Relaxed structures from a DFT study of interstitial Na in HfSiO4 (I41/amd)

They can include metastable forms and reference structures, such as a clean host or a free molecule. Learned potentials proposed many of the starting structures, and made any amorphous part.

A periodic cell (Hf42NaO168Si42, charge +1), relaxed in r2SCAN:
253
Lattice="-13.1625 0 5.9708 -6.5812 -13.1625 0 3.2906 3.2906 14.927" pbc="T T T"
O -4.506 -8.218 0.339
Si -3.292 -4.924 0.744
O -6.647 -10.258 1.141
O -6.889 -12.682 1.169
O -9.874 -12.729 1.82
O -3.286 -6.137 1.826
O -3.298 -3.71 1.826
Si -6.732 -11.436 2.24
Si -6.583 -4.922 2.244
Hf -3.322 -1.641 2.246
O -5.365 -8.218 2.648
O -1.225 -1.693 2.641
O -7.799 -8.218 2.657
O -5.376 -1.636 2.656
O -11.956 -11.518 3.314
O -7.799 -4.926 3.323
O -5.366 -4.931 3.322
O -7.849 -11.424 3.383
Hf -9.903 -11.506 3.746
Si -6.578 -8.221 3.732
Hf -9.871 -4.937 3.731
Hf -3.293 -4.927 3.735
Si -6.591 -1.644 3.735
O -9.888 -9.44 4.146
O -9.876 -7.007 4.147
O -3.292 -7.001 4.147
O -3.295 -2.855 4.143
O -3.283 -0.424 4.141
O -9.889 -2.861 4.154
O -13.146 -9.446 4.807
O -6.556 -9.447 4.804
O -13.162 -7.019 4.808
O -6.581 -7.009 4.816
O -6.574 -2.86 4.815
O -6.588 -0.428 4.816
O -0.019 -0.419 4.784
Hf -13.132 -11.514 5.209
Hf -6.592 -11.514 5.234
Si -9.874 -8.225 5.226
Hf -13.166 -4.968 5.211
Hf -6.577 -4.937 5.228
Si -9.87 -1.651 5.236
Si -3.279 -1.641 5.223
O -11.079 -11.521 5.642
O -15.186 -11.426 5.573
O -11.093 -4.941 5.644
O -8.655 -4.943 5.638
O -4.504 -4.934 5.639
O -2.073 -4.93 5.638
O -8.651 -11.523 5.66
O -17.647 -11.569 5.771
O -15.235 -8.222 6.3
O -11.088 -8.228 6.309
O -8.653 -8.235 6.3
O -4.509 -8.215 6.309
O -8.646 -1.697 6.315
O -11.091 -1.624 6.324
O -4.495 -1.639 6.301
O -2.062 -1.646 6.299
Si -9.866 -11.524 6.731
Si -16.304 -11.438 6.716
Hf -13.16 -8.237 6.72
Hf -6.58 -8.223 6.719
Si -9.87 -4.964 6.712
Si -3.288 -4.935 6.72
Hf -13.285 -1.746 6.689
Hf -6.548 -1.649 6.711
O -13.157 -10.307 7.132
O -6.571 -10.305 7.125
O -13.163 -6.167 7.127
O -6.581 -6.152 7.132
O -13.174 -3.747 7.125
O -6.57 -3.72 7.131
O -6.579 0.426 7.137
O 0.014 0.43 7.121
Na -11.517 0.169 7.47
O -16.388 -10.261 7.817
O -9.872 -10.305 7.803
O -9.87 -6.169 7.799
O -3.289 -6.15 7.801
O -9.861 -3.748 7.802
O -3.285 -3.718 7.798
O -3.286 0.421 7.803
O -9.562 0.479 7.787
Si -13.143 -11.519 8.217
Hf -16.45 -8.192 8.216
Hf -9.871 -8.24 8.211
Hf -3.292 -8.222 8.214
Si -13.164 -4.962 8.215
Si -6.576 -4.937 8.213
Hf -9.747 -1.747 8.238
Hf -3.269 -1.649 8.213
Si 0.006 1.644 8.209
O -14.377 -8.221 8.627
O -11.945 -8.232 8.626
O -7.796 -8.231 8.621
O -5.363 -8.226 8.627
O -7.747 -1.679 8.633
O -11.943 -1.628 8.605
O -5.334 -1.643 8.623
O -1.202 -1.644 8.618
O -18.552 -11.567 9.158
O -14.339 -11.481 9.326
O -11.926 -11.523 9.291
O -14.379 -4.94 9.29
O -11.941 -4.941 9.283
O -7.797 -4.933 9.289
O -5.362 -4.938 9.293
O -1.212 1.642 9.286
O 1.219 1.646 9.291
Hf -16.398 -11.487 9.711
Si -13.16 -8.225 9.706
Si -6.581 -8.227 9.703
Hf -9.867 -4.968 9.714
Hf -3.288 -4.934 9.704
Si -13.163 -1.651 9.692
Si -6.53 -1.649 9.717
Si 0.013 -1.645 9.699
Hf -3.283 1.639 9.708
O -16.46 -9.433 10.124
O -9.872 -9.449 10.118
O -9.874 -7.02 10.118
O -3.276 -7.009 10.129
O -9.843 -2.866 10.112
O -3.281 -2.862 10.118
O -9.864 -0.435 10.078
O -3.276 -0.431 10.119
O -13.156 -9.436 10.792
O -6.582 -9.442 10.783
O -13.161 -7.006 10.783
O -6.583 -7.011 10.783
O -13.146 -2.861 10.775
O -6.555 -2.863 10.791
O -6.564 -0.425 10.781
O 0.011 -0.428 10.778
Hf -13.147 -11.509 11.204
Si -16.456 -8.214 11.202
Si -9.879 -8.235 11.198
Si -3.278 -8.227 11.206
Hf -13.162 -4.938 11.198
Hf -6.577 -4.936 11.198
Si -9.864 -1.634 11.187
Si -3.283 -1.646 11.198
Hf -0.003 1.647 11.191
O -17.668 -11.52 11.568
O -15.243 -11.514 11.604
O -11.085 -4.935 11.602
O -8.655 -4.939 11.605
O -4.505 -4.932 11.61
O -2.071 -4.925 11.606
O -4.504 1.645 11.609
O -2.073 1.648 11.609
O 2.071 1.657 11.616
O -15.239 -8.22 12.278
O -11.094 -8.226 12.277
O -8.663 -8.227 12.275
O -4.503 -8.227 12.28
O -11.086 -1.637 12.255
O -8.649 -1.631 12.266
O -4.501 -1.641 12.277
O -2.069 -1.646 12.278
Si -16.468 -11.513 12.679
Hf -13.166 -8.223 12.691
Hf -6.599 -8.218 12.682
Si -9.871 -4.933 12.687
Si -3.287 -4.924 12.685
Hf -13.155 -1.648 12.682
Hf -6.573 -1.642 12.692
Hf -0.002 -1.647 12.683
Si -3.29 1.649 12.689
O -13.169 -10.299 13.104
O -6.595 -10.296 13.102
O -13.162 -6.149 13.1
O -6.589 -6.143 13.095
O -13.157 -3.718 13.098
O -6.585 -3.713 13.101
O -6.587 0.433 13.103
O -0.023 0.429 13.092
O -16.47 -10.297 13.76
O -9.883 -10.297 13.765
O -9.876 -6.148 13.766
O -3.283 -6.143 13.762
O -9.871 -3.712 13.76
O -3.288 -3.71 13.769
O -9.886 0.433 13.758
O -3.295 0.433 13.768
Hf -9.882 -8.223 14.177
Hf -3.345 -8.197 14.174
Si -13.161 -4.933 14.181
Si -6.584 -4.929 14.18
Hf -9.866 -1.641 14.175
Hf -3.289 -1.634 14.181
Si -6.593 1.648 14.184
Si -0.049 1.643 14.167
O -14.384 -8.228 14.594
O -11.952 -8.226 14.598
O -7.819 -8.227 14.592
O -5.405 -8.186 14.558
O -11.937 -1.644 14.585
O -7.797 -1.639 14.592
O -5.364 -1.638 14.596
O -1.216 -1.639 14.593
O -14.377 -4.934 15.26
O -11.946 -4.935 15.261
O -7.8 -4.931 15.259
O -5.367 -4.924 15.259
O -7.808 1.647 15.265
O -5.379 1.649 15.267
O 1.167 1.614 15.251
O -1.246 1.652 15.261
Si -13.17 -8.228 15.675
Si -6.602 -8.22 15.667
Hf -9.872 -4.932 15.669
Hf -3.294 -4.899 15.669
Si -6.582 -1.64 15.674
Hf -9.876 1.649 15.674
Hf -3.311 1.651 15.672
O -16.441 -9.443 16.096
O -9.876 -9.443 16.08
O -9.871 -7.005 16.08
O -9.87 -2.857 16.082
O -3.292 -2.845 16.089
O -9.87 -0.423 16.087
O -3.294 -0.417 16.09
O -13.176 -9.441 16.762
O -13.173 -7.014 16.759
O -6.589 -7.007 16.751
O -13.156 -2.86 16.75
O -6.583 -2.855 16.755
O -6.586 -0.425 16.757
Si -9.878 -8.225 17.151
Hf -13.164 -4.933 17.164
Hf -6.583 -4.93 17.164
Si -9.871 -1.643 17.162
Hf -6.587 1.644 17.173
O -11.091 -4.944 17.581
O -8.657 -4.933 17.572
O -4.518 1.646 17.586
O -8.656 1.654 17.597
O -11.093 -8.231 18.223
O -11.087 -1.65 18.244
O -8.658 -1.644 18.248
O -15.24 -8.233 18.287
Hf -13.153 -8.224 18.648
Si -9.87 -4.943 18.653
Si -9.877 1.656 18.666
O -13.188 -6.157 19.08
O -13.161 -3.72 19.069
O -6.561 2.871 19.1
O -9.898 0.424 19.741
O -9.88 2.854 19.775
Si -13.166 -4.932 20.152
O -11.945 -1.638 20.563

A periodic cell (Hf42NaO168Si42, charge -1), relaxed in r2SCAN:
253
Lattice="-13.1625 0 5.9708 -6.5812 -13.1625 0 3.2906 3.2906 14.927" pbc="T T T"
O -4.512 -8.246 0.333
Si -3.314 -4.98 0.727
O -6.569 -12.721 1.16
O -6.598 -10.297 1.182
O -9.9 -12.732 1.825
O -3.294 -6.185 1.816
O -3.343 -3.767 1.799
Hf -3.293 -1.702 2.118
Si -6.591 -4.946 2.228
Si -6.564 -11.522 2.251
O -1.356 -1.736 2.425
O -5.419 -1.673 2.612
O -7.803 -8.233 2.654
O -5.365 -8.231 2.651
O -7.785 -11.598 3.339
O -11.974 -11.5 3.31
O -5.376 -4.951 3.311
O -7.809 -4.941 3.305
Hf -9.935 -11.495 3.713
Si -6.581 -8.226 3.725
Hf -9.889 -4.939 3.72
Hf -3.289 -4.943 3.718
Si -6.606 -1.65 3.713
O -9.864 -9.452 4.144
O -9.876 -7.02 4.132
O -3.291 -7.012 4.144
O -9.893 -2.871 4.132
O -3.344 -2.891 4.135
Na -1.394 -0.546 4.076
O -3.473 -0.443 4.151
O -13.167 -9.447 4.805
O -6.575 -9.442 4.809
O -13.167 -7.013 4.816
O -6.583 -7.011 4.803
O -6.598 -2.864 4.799
O -6.587 -0.432 4.797
Hf -13.173 -11.516 5.218
Si -9.871 -8.228 5.219
Hf -13.173 -4.927 5.226
Hf -6.583 -4.933 5.207
Si -9.915 -1.654 5.213
Si -3.395 -1.688 5.214
Hf -6.486 -11.483 5.277
O -8.633 -11.602 5.614
O -17.673 -11.511 5.632
O -15.239 -11.523 5.627
O -11.079 -11.493 5.626
O -11.089 -4.96 5.619
O -8.656 -4.956 5.617
O -4.508 -4.941 5.633
O -2.07 -4.935 5.631
O -2.096 -1.584 6.216
O -15.238 -8.24 6.303
O -11.086 -8.234 6.297
O -8.649 -8.228 6.29
O -4.505 -8.231 6.298
O -11.106 -1.658 6.297
O -4.549 -1.7 6.336
O -8.668 -1.648 6.27
Si -16.454 -11.519 6.708
Si -9.852 -11.534 6.699
Hf -13.164 -8.219 6.714
Hf -6.577 -8.208 6.71
Si -9.872 -4.955 6.696
Si -3.286 -4.936 6.708
Hf -6.605 -1.646 6.707
Hf -13.261 -1.665 6.803
O -13.157 -10.296 7.115
O -6.567 -10.29 7.136
O -6.562 -6.151 7.11
O -13.156 -3.754 7.095
O -6.59 -3.725 7.121
O -6.567 0.438 7.112
O -13.156 -6.163 7.151
O -0.018 0.443 7.177
O -16.443 -10.307 7.788
O -9.838 -10.308 7.771
O -9.872 -6.165 7.781
O -3.287 -6.149 7.792
O -9.856 -3.732 7.758
O -3.271 -3.714 7.782
O -9.861 0.424 7.775
O -3.307 0.42 7.788
Si -13.149 -11.508 8.194
Si -6.586 -11.497 8.231
Hf -16.449 -8.248 8.216
Hf -9.872 -8.229 8.203
Hf -3.288 -8.224 8.211
Si -13.156 -4.925 8.214
Si -6.564 -4.943 8.197
Hf -9.823 -1.656 8.16
Hf -3.316 -1.647 8.209
O -11.938 -1.647 8.538
O -7.755 -1.62 8.55
O -14.374 -8.226 8.622
O -11.942 -8.235 8.617
O -7.795 -8.216 8.61
O -5.365 -8.212 8.614
O -1.249 -1.652 8.628
O -5.358 -1.646 8.635
O -18.506 -11.499 9.3
O -14.356 -11.488 9.277
O -11.934 -11.511 9.272
O -7.77 -4.999 9.278
O -14.375 -4.928 9.292
O -11.935 -4.878 9.293
O -5.348 -4.929 9.273
O -1.228 1.667 9.295
O 1.211 1.66 9.303
Hf -16.412 -11.551 9.699
Si -13.156 -8.216 9.701
Si -6.581 -8.217 9.693
Hf -9.831 -4.92 9.687
Hf -3.289 -4.939 9.704
Si -0.049 -1.656 9.735
Si -6.595 -1.643 9.69
Hf -3.298 1.641 9.697
O -16.438 -9.445 10.111
O -9.877 -9.447 10.103
O -9.876 -7.017 10.105
O -3.298 -7.011 10.115
O -9.52 -2.939 10.065
O -3.304 -2.867 10.111
O -9.663 -0.387 10.104
O -3.308 -0.434 10.113
Si -12.072 -1.731 10.159
O -13.155 -9.433 10.781
O -6.588 -9.437 10.762
O -13.147 -6.994 10.773
O -6.572 -7.009 10.781
O -6.6 -2.868 10.759
O -6.602 -0.426 10.766
O -0.057 -0.431 10.79
O -13.118 -2.819 10.855
O -12.77 -0.398 10.925
Si -10.032 -1.707 11.111
Hf -13.164 -11.515 11.187
Si -16.448 -8.231 11.19
Si -9.876 -8.229 11.184
Si -3.301 -8.227 11.197
Hf -13.157 -4.898 11.201
Hf -6.586 -4.936 11.189
Si -3.33 -1.652 11.195
Hf -0.019 1.647 11.183
O -17.619 -11.481 11.631
O -15.203 -11.482 11.623
O -8.637 -5 11.622
O -2.082 -4.951 11.614
O -11.072 -4.884 11.607
O -4.514 -4.945 11.606
O -4.523 1.644 11.596
O -2.102 1.643 11.594
O 2.049 1.647 11.618
O -8.728 -1.667 12.25
O -15.233 -8.22 12.272
O -11.091 -8.233 12.266
O -8.661 -8.229 12.265
O -4.519 -8.228 12.272
O -4.553 -1.657 12.262
O -2.113 -1.657 12.274
O -11.055 -1.68 12.512
Si -16.407 -11.507 12.71
Hf -13.162 -8.224 12.68
Hf -6.589 -8.223 12.674
Si -3.301 -4.952 12.69
Si -9.859 -4.944 12.691
Hf -0.03 -1.658 12.688
Hf -6.68 -1.648 12.657
Si -3.312 1.64 12.681
Hf -13.146 -1.647 12.786
O -6.656 -10.297 13.047
O -13.16 -10.298 13.104
O -13.152 -6.152 13.098
O -6.573 -6.158 13.103
O -13.19 -3.725 13.137
O -6.597 -3.724 13.091
O -6.6 0.427 13.093
O -0.073 0.417 13.056
O -16.438 -10.284 13.78
O -9.897 -10.304 13.756
O -9.894 -6.171 13.761
O -3.302 -6.166 13.772
O -9.837 -3.756 13.802
O -3.304 -3.734 13.765
O -3.323 0.419 13.752
O -9.848 0.451 13.797
Si -0.075 1.643 14.111
Hf -3.298 -8.253 14.19
Hf -9.881 -8.234 14.172
Si -13.167 -4.953 14.194
Si -6.585 -4.937 14.175
Hf -9.867 -1.652 14.189
Hf -3.328 -1.656 14.162
Si -6.596 1.641 14.175
O -14.383 -8.22 14.59
O -11.953 -8.227 14.59
O -7.808 -8.225 14.588
O -5.376 -8.24 14.588
O -5.376 -1.656 14.588
O -1.24 -1.68 14.576
O -7.8 -1.649 14.58
O -11.975 -1.66 14.676
O 1.16 1.645 15.123
O -1.274 1.634 15.205
O -14.384 -4.961 15.272
O -7.795 -4.953 15.263
O -11.953 -4.944 15.274
O -5.37 -4.934 15.259
O -7.808 1.649 15.263
O -5.383 1.635 15.256
Si -13.169 -8.231 15.67
Si -6.591 -8.235 15.667
Hf -9.875 -4.937 15.671
Hf -3.293 -4.945 15.668
Si -6.588 -1.649 15.662
Hf -9.878 1.641 15.689
Hf -3.323 1.633 15.674
O -16.462 -9.441 16.089
O -9.89 -9.447 16.079
O -9.884 -7.012 16.081
O -9.874 -2.874 16.102
O -3.3 -2.877 16.083
O -9.883 -0.426 16.104
O -3.312 -0.444 16.07
O -13.176 -9.449 16.746
O -6.595 -2.866 16.744
O -6.6 -0.436 16.744
O -13.169 -7.018 16.754
O -6.583 -7.016 16.752
O -13.223 -2.875 16.776
Si -9.899 -8.23 17.153
Hf -13.169 -4.95 17.178
Hf -6.586 -4.931 17.156
Si -9.893 -1.65 17.17
Hf -6.61 1.638 17.16
O -11.094 -4.938 17.584
O -8.656 -4.946 17.582
O -8.682 1.647 17.586
O -4.55 1.644 17.58
O -15.247 -8.226 18.245
O -11.106 -8.234 18.238
O -11.117 -1.658 18.238
O -8.674 -1.655 18.247
Hf -13.178 -8.239 18.653
Si -9.876 -4.936 18.659
Si -9.899 1.642 18.677
O -13.165 -6.166 19.071
O -13.173 -3.736 19.077
O -6.607 2.855 19.061
O -9.901 0.407 19.723
O -9.896 2.871 19.733
Si -13.166 -4.952 20.154
O -11.967 -1.666 20.552

A periodic cell (Hf42NaO168Si42, atomic moments summing to 0.8 μB), relaxed in r2SCAN:
253
Lattice="-13.1625 0 5.9708 -6.5812 -13.1625 0 3.2906 3.2906 14.927" pbc="T T T"
O -4.508 -8.208 0.335
Si -3.292 -4.925 0.742
O -6.64 -10.236 1.15
O -6.901 -12.643 1.161
O -9.882 -12.719 1.826
O -3.285 -6.138 1.826
O -3.301 -3.713 1.824
Si -6.727 -11.423 2.239
Si -6.583 -4.921 2.243
Hf -3.309 -1.638 2.232
O -7.801 -8.211 2.66
O -5.364 -8.207 2.65
O -1.24 -1.691 2.66
O -5.373 -1.635 2.654
O -11.956 -11.513 3.313
O -7.798 -4.928 3.321
O -5.366 -4.932 3.321
O -7.845 -11.414 3.387
Hf -9.901 -11.51 3.745
Si -6.578 -8.219 3.732
Hf -9.873 -4.94 3.731
Hf -3.291 -4.925 3.733
Si -6.586 -1.643 3.736
O -9.888 -9.443 4.143
O -9.875 -7.014 4.145
O -3.291 -7.002 4.15
O -9.88 -2.866 4.143
O -3.3 -2.859 4.147
O -3.29 -0.422 4.146
O -13.148 -9.447 4.804
O -6.553 -9.445 4.803
O -13.161 -7.016 4.807
O -6.58 -7.009 4.817
O -6.57 -2.862 4.811
O -6.582 -0.424 4.813
O -0.016 -0.426 4.788
Hf -13.136 -11.516 5.21
Hf -6.589 -11.52 5.231
Si -9.874 -8.231 5.225
Hf -13.162 -4.953 5.223
Hf -6.578 -4.934 5.229
Si -9.868 -1.66 5.237
Si -3.285 -1.641 5.222
O -11.08 -11.518 5.642
O -15.192 -11.417 5.569
O -11.085 -4.961 5.635
O -8.654 -4.955 5.636
O -4.503 -4.938 5.639
O -2.072 -4.932 5.639
O -8.65 -11.525 5.66
O -17.65 -11.565 5.766
O -15.234 -8.218 6.296
O -11.088 -8.24 6.307
O -8.651 -8.243 6.297
O -4.507 -8.215 6.309
O -11.079 -1.665 6.32
O -8.631 -1.694 6.296
O -4.498 -1.641 6.304
O -2.063 -1.647 6.296
Si -9.866 -11.526 6.729
Si -16.311 -11.426 6.717
Hf -13.161 -8.241 6.715
Hf -6.58 -8.226 6.717
Si -9.869 -4.981 6.715
Si -3.287 -4.937 6.72
Hf -13.276 -1.745 6.702
Hf -6.562 -1.648 6.725
O -13.16 -10.307 7.133
O -6.573 -10.304 7.125
O -13.161 -6.194 7.134
O -6.581 -6.157 7.134
O -13.174 -3.791 7.112
O -6.566 -3.727 7.131
O -6.573 0.432 7.13
O 0.011 0.428 7.122
Na -11.521 0.132 7.467
O -9.871 -10.31 7.804
O -16.397 -10.239 7.808
O -9.87 -6.197 7.791
O -3.287 -6.154 7.801
O -9.86 -3.792 7.814
O -3.282 -3.722 7.799
O -3.284 0.42 7.803
O -9.557 0.515 7.795
Si -13.146 -11.52 8.216
Hf -16.45 -8.191 8.217
Hf -9.873 -8.246 8.215
Hf -3.291 -8.224 8.213
Si -13.164 -4.979 8.212
Si -6.575 -4.941 8.213
Hf -9.759 -1.746 8.225
Hf -3.265 -1.651 8.209
Si 0.005 1.643 8.206
O -14.378 -8.227 8.63
O -11.944 -8.243 8.629
O -7.795 -8.235 8.62
O -5.361 -8.226 8.627
O -11.955 -1.667 8.608
O -7.712 -1.659 8.624
O -5.31 -1.643 8.633
O -1.2 -1.645 8.617
O -18.551 -11.565 9.162
O -14.335 -11.474 9.332
O -11.925 -11.525 9.287
O -14.379 -4.951 9.292
O -11.947 -4.963 9.291
O -7.79 -4.943 9.295
O -5.358 -4.938 9.291
O -1.211 1.643 9.285
O 1.217 1.647 9.289
Hf -16.402 -11.499 9.7
Si -13.16 -8.23 9.707
Si -6.581 -8.226 9.701
Hf -9.87 -4.953 9.702
Hf -3.288 -4.934 9.703
Si -13.166 -1.66 9.691
Si -6.52 -1.644 9.714
Si 0.015 -1.645 9.698
Hf -3.285 1.638 9.709
O -9.871 -9.451 10.122
O -16.462 -9.436 10.123
O -9.872 -7.018 10.117
O -3.276 -7.01 10.129
O -9.84 -2.876 10.132
O -3.273 -2.865 10.121
O -9.865 -0.425 10.097
O -3.268 -0.43 10.121
O -13.153 -9.44 10.795
O -6.581 -9.442 10.779
O -13.164 -7.012 10.785
O -6.582 -7.011 10.781
O -13.154 -2.866 10.785
O -6.548 -2.86 10.792
O -6.552 -0.425 10.79
O 0.011 -0.429 10.777
Hf -13.149 -11.512 11.204
Si -16.456 -8.219 11.2
Si -9.879 -8.232 11.196
Si -3.278 -8.226 11.209
Hf -13.16 -4.941 11.196
Hf -6.58 -4.933 11.196
Si -9.864 -1.635 11.186
Si -3.279 -1.647 11.198
Hf -0.003 1.646 11.195
O -17.671 -11.517 11.57
O -15.241 -11.511 11.607
O -11.087 -4.939 11.606
O -8.652 -4.943 11.608
O -4.505 -4.934 11.609
O -2.073 -4.926 11.606
O -4.507 1.645 11.609
O -2.076 1.648 11.608
O 2.07 1.66 11.611
O -15.238 -8.223 12.278
O -11.095 -8.224 12.276
O -8.664 -8.224 12.274
O -4.506 -8.224 12.277
O -11.083 -1.638 12.263
O -8.649 -1.629 12.27
O -4.497 -1.641 12.278
O -2.067 -1.645 12.279
Si -16.469 -11.513 12.677
Hf -13.166 -8.223 12.688
Hf -6.599 -8.219 12.68
Si -9.87 -4.934 12.685
Si -3.288 -4.928 12.686
Hf -13.154 -1.649 12.68
Hf -6.574 -1.642 12.688
Hf 0.003 -1.643 12.685
Si -3.293 1.65 12.688
O -13.169 -10.299 13.108
O -6.608 -10.293 13.094
O -13.164 -6.152 13.103
O -6.591 -6.141 13.093
O -13.157 -3.719 13.101
O -6.584 -3.712 13.101
O -6.588 0.434 13.107
O -0.03 0.433 13.091
O -16.47 -10.298 13.76
O -9.892 -10.294 13.763
O -9.876 -6.147 13.767
O -3.283 -6.145 13.763
O -9.87 -3.714 13.76
O -3.289 -3.709 13.764
O -9.885 0.435 13.758
O -3.303 0.434 13.766
Hf -9.881 -8.221 14.175
Hf -3.344 -8.208 14.183
Si -13.161 -4.934 14.181
Si -6.584 -4.929 14.179
Hf -9.865 -1.641 14.175
Hf -3.289 -1.633 14.181
Si -6.594 1.648 14.187
Si -0.06 1.65 14.168
O -14.383 -8.229 14.596
O -11.953 -8.225 14.599
O -7.821 -8.226 14.595
O -5.411 -8.177 14.551
O -11.933 -1.645 14.587
O -7.796 -1.64 14.593
O -5.364 -1.639 14.594
O -1.22 -1.637 14.594
O -14.376 -4.937 15.262
O -11.945 -4.936 15.261
O -7.8 -4.931 15.258
O -5.367 -4.922 15.257
O -7.812 1.649 15.263
O 1.131 1.637 15.259
O -5.381 1.65 15.269
O -1.27 1.655 15.25
Si -13.169 -8.227 15.678
Si -6.601 -8.216 15.667
Hf -9.871 -4.929 15.668
Hf -3.292 -4.897 15.666
Si -6.581 -1.64 15.673
Hf -9.878 1.647 15.677
Hf -3.313 1.652 15.678
O -16.443 -9.44 16.095
O -9.879 -9.438 16.079
O -9.873 -7.003 16.081
O -9.87 -2.858 16.082
O -3.293 -2.843 16.087
O -9.871 -0.423 16.087
O -3.296 -0.416 16.09
O -6.587 -7.002 16.748
O -13.156 -2.861 16.748
O -13.175 -9.443 16.762
O -13.171 -7.011 16.759
O -6.581 -2.857 16.753
O -6.585 -0.425 16.753
Si -9.879 -8.222 17.154
Hf -13.163 -4.933 17.166
Hf -6.583 -4.93 17.164
Si -9.871 -1.643 17.163
Hf -6.59 1.643 17.177
O -11.091 -4.942 17.58
O -8.657 -4.932 17.572
O -4.517 1.647 17.589
O -8.659 1.653 17.59
O -11.095 -8.231 18.223
O -11.089 -1.653 18.24
O -8.655 -1.646 18.244
O -15.237 -8.229 18.285
Hf -13.156 -8.229 18.652
Si -9.87 -4.939 18.654
Si -9.878 1.656 18.667
O -13.189 -6.154 19.078
O -13.163 -3.718 19.065
O -6.565 2.865 19.096
O -9.902 0.415 19.72
O -9.879 2.866 19.757
Si -13.166 -4.929 20.151
O -11.951 -1.646 20.557

A periodic cell (Hf16NaO64Si16, charge +1), relaxed in r2SCAN:
97
Lattice="6.5812 -6.5812 5.9708 6.5812 6.5812 5.9708 -6.5812 -6.5812 5.9708" pbc="T T T"
O 1.214 -1.649 2.65
O -1.224 -1.648 2.654
Si -0.002 -1.645 3.728
Hf 3.298 1.623 3.744
O 3.293 -2.851 4.149
O 3.289 -0.426 4.147
O 0.015 -2.858 4.816
O -0.004 -0.43 4.809
Hf 0 -4.931 5.231
Si 3.277 -1.634 5.222
O -4.503 -4.941 5.65
O 2.086 -4.935 5.604
O 4.509 -4.947 5.633
O 4.503 1.648 5.622
O 2.081 1.651 5.637
O -2.063 -4.961 5.652
O 4.493 -1.655 6.296
O 2.073 -1.631 6.301
Si -3.278 -4.976 6.716
Si 3.283 -4.936 6.711
Hf 6.512 -1.725 6.688
Hf 0.025 -1.648 6.699
Si 3.296 1.654 6.718
Hf 6.581 4.969 6.704
O 0.022 -6.153 7.116
O 6.6 -6.154 7.123
O 0.026 -3.725 7.135
O 6.566 -3.743 7.1
O 6.497 2.92 7.093
O 6.411 0.485 7.167
O -3.292 -6.172 7.803
O 3.275 -6.147 7.794
O -3.26 -3.761 7.799
O 3.286 -3.715 7.783
O 3.302 0.439 7.799
O 3.298 2.876 7.791
Na 8.197 0.073 8.062
Hf -3.294 -8.218 8.204
Hf 3.29 -8.218 8.208
Si 0.021 -4.947 8.212
Si 6.593 -4.943 8.204
Hf 3.291 -1.637 8.214
Si 6.442 1.773 8.21
O -1.214 -8.217 8.63
O 1.22 -8.206 8.623
O 7.795 -1.841 8.636
O -1.163 -1.674 8.624
O 5.362 -1.685 8.613
O 1.244 -1.638 8.613
O 7.752 1.739 9.224
O -1.204 -4.951 9.286
O 1.227 -4.949 9.311
O 5.371 -4.94 9.265
O 7.809 -4.925 9.282
O 5.31 1.74 9.337
Si 0.006 -8.213 9.702
Hf 3.307 -4.932 9.689
Si 0.052 -1.655 9.706
Si 6.568 -1.712 9.704
Hf 3.263 1.657 9.721
Hf 9.948 1.7 9.725
O 9.801 -0.436 10.048
O 3.234 -9.43 10.139
O 3.312 -6.994 10.134
O 3.279 -2.863 10.117
O 9.939 -2.866 10.116
O 3.298 -0.426 10.116
O 6.61 -0.429 10.712
O 0.012 -9.439 10.782
O 0.001 -7.018 10.81
O 0.034 -2.867 10.773
O 6.549 -2.879 10.817
O 0.019 -0.429 10.768
Hf 0.016 -11.529 11.196
Si 3.278 -8.209 11.211
Hf -0.003 -4.93 11.192
Hf 6.602 -4.945 11.189
Si 3.295 -1.644 11.195
Si 9.864 -1.626 11.177
O 4.539 -4.872 11.552
O 2.084 -4.98 11.708
O 11.086 -1.581 12.25
O 4.518 -8.291 12.273
O 2.082 -8.137 12.333
O 8.651 -1.653 12.256
O 2.079 -1.648 12.275
O 4.516 -1.635 12.27
Si 3.394 -4.903 12.682
Hf 6.584 -1.65 12.692
O 6.58 -6.155 13.104
O 6.593 -3.719 13.116
O 3.57 -6.131 13.747
O 3.342 -3.708 13.78
Hf 3.44 -8.363 14.181
Si 6.594 -4.938 14.182
O 5.4 -4.91 15.293
O 7.805 -4.945 15.264
